Computed properties of NbW2S2Se4 (P3m1)

The starting structure is a calculated one from the Alexandria database (agm004562562).

Method
The geometry is from r2SCAN+D3(BJ) (VASP, 450 eV cutoff) under symmetry constraints. Single-point runs followed with the hybrid HSE06+D3(BJ) (VASP). Values from BEEF-vdW (VASP) follow a separate relaxation.

Computing times, on virtual CPUs of a shared Intel Xeon server
Method | k-points | One run
r2SCAN+D3(BJ) (VASP) | 10×10×2 | not given
r2SCAN+D3(BJ) (GPAW) | 10×10×2 | 7.7 min on 8 CPUs
BEEF-vdW (VASP) | 10×10×2 | not given
r2SCAN+rVV10 (VASP) | 10×10×2 | not given
HSE06+D3(BJ) (VASP) | 10×10×2 | not given
PBEsol+DMFT (w2dynamics) | 12×12×2 | not given
One run is the wall time to compute the 9-atom cell from scratch, at fixed geometry with those k-points, plus any analysis of its bands, orbitals and charges, which differs between methods. HSE06+D3(BJ) (VASP) takes its exact exchange from every second k-point along each axis. DMFT's k-points and times are for primitive cells, which can have fewer atoms, and one run covers its bands and all the iterations of its loop.

A machine-learned potential finds that this structure, once disturbed, distorts and gains at least 14 meV per atom. The formation energy's elemental references include the S8 molecule. HSE06+D3(BJ) tends to make a metal's bands too wide and its moments too large, so a GGA is often nearer to measurement. BEEF-vdW is a GGA with nonlocal correlation for dispersion forces, fitted with surface chemistry in mind. The density of states is a broadened average over interpolated bands, and can be 20% or more from the value at the Fermi level itself.

Properties
Method | Formation energy (eV/atom) | Volume per atom (Å³) | Density of states at E_F (states/eV per atom)
r2SCAN+D3(BJ) | −0.826 | 20.64 | 0.35
HSE06+D3(BJ) | n/a | n/a | 0.26
BEEF-vdW | −0.695 | 22.25 | 0.43

It has no band gap in r2SCAN+D3(BJ). It has none in HSE06+D3(BJ) either. Dynamical mean-field theory (PBEsol+DMFT in w2dynamics; U = 3 eV and J = 0.48 eV on Nb d; a static U of 3 eV on S p and 3 eV on Se p) describes the paramagnet at 600 K. Such results depend on U and J, and some true Mott insulators stay metals. The paramagnet is a Fermi liquid. It has a mass enhancement of 1.1 and no large unscreened d moment.

Structure
The crystal is trigonal (P3m1). Its primitive cell in extended XYZ format, in Å:
9
Lattice="3.3108 0 0 -1.6554 2.8672 0 0 0 19.5664" pbc="T T T"
S 0 1.911 1.556
S 0 1.911 18.005
Se 0 0 11.62
Se 0 0 14.939
Se 0 1.911 5.133
Se 0 1.911 8.454
Nb 0 0 19.566
W 0 0 6.795
W 0 1.911 13.277